Ta2V2CN (Imm2)

Ta2V2CN was built from Ta2Mo2CN (Imm2; itself made from Mo2N by substitution) by replacing Mo by V.

Structure relaxed by r2SCAN in a DFT program. Relaxed separately: PBEsol.

Computing times, on virtual CPUs of a shared Intel Xeon server
Method | k-points | One run
r2SCAN | 11×11×11 | 2.9 min on 2 CPUs
PBEsol | 11×11×11 | 3 min on 1 CPU
r2SCAN+SOC | 11×11×11 | 2.4 min on 6 CPUs
HSE06 | 9×9×9 | 1.8 min on 6 CPUs
HSE12s | 9×9×9 | 4.1 min on 6 CPUs
One run is the wall time to compute the 6-atom cell from scratch, at fixed geometry with those k-points, plus any analysis of its bands, orbitals and charges, which differs between methods.

The formation energy's elemental references include diamond-cubic C. The plasma energy is the unscreened one, from the bands' slopes on the Fermi surface, which was sampled on a fine grid of its own, and not on the k-mesh. It is not the plasmon's energy, which is shifted by transitions between bands. Among metals that have been measured, Drude fits to optical data mostly come within 10% of such values for simple and noble metals. They are up to about 40% lower for transition metals and their compounds, and lower still for strongly correlated ones. The mean over directions is a root mean square. Spin-orbit coupling can matter with Ta: in tests on metals with 5d elements, it lowered the plasma energy by 5% typically and 17% at most. The product ρλ of resistivity and mean free path follows from the Fermi surface alone, which was sampled on a fine grid of its own, and not on the k-mesh. It assumes one mean free path λ for all electrons, and gives neither ρ nor λ by itself. The smaller it is, the less resistivity a thin film's or wire's surfaces add. As a guide to real films it is rough: among metals that have been measured, fits to resistivity against thickness match it for some, and are larger for most, at times tenfold. The mean over directions is a harmonic one. Spin-orbit coupling can matter with Ta: in tests on W and Pt, it raised ρλ by 10 to 25%.

Orthorhombic, Imm2 (No. 44), with a = 4.165 Å, b = 4.268 Å, c = 8.428 Å
C 2b (1/2, 0, 0.242)
N 2a (0, 0, 0.497)
V 2b (1/2, 0, 0.009), 2a (0, 0, 0.266)
Ta 2b (1/2, 0, 0.492), 2a (0, 0, 0.745)

At 0 K, r2SCAN finds an imaginary vibration in a supercell of 384 atoms, which may only come from too few k-points, though PBEsol finds no imaginary vibration in a supercell of 384 atoms.

Property | Method and value
Formation energy (eV/atom) | r2SCAN gives −0.650, PBEsol gives −0.649
Volume per atom (Å³) | r2SCAN gives 12.48, PBEsol gives 12.27
Drude plasma energy (mean over directions), in eV | r2SCAN gives 3.10, PBEsol gives 3.11
Resistivity times mean free path, ρλ (mean over directions), in 10⁻¹⁶ Ω m² | r2SCAN gives 12.6, PBEsol gives 12.2

It has no band gap in r2SCAN, and the states at the Fermi level are mainly V d and Ta d. It has none in HSE06 or HSE12s either.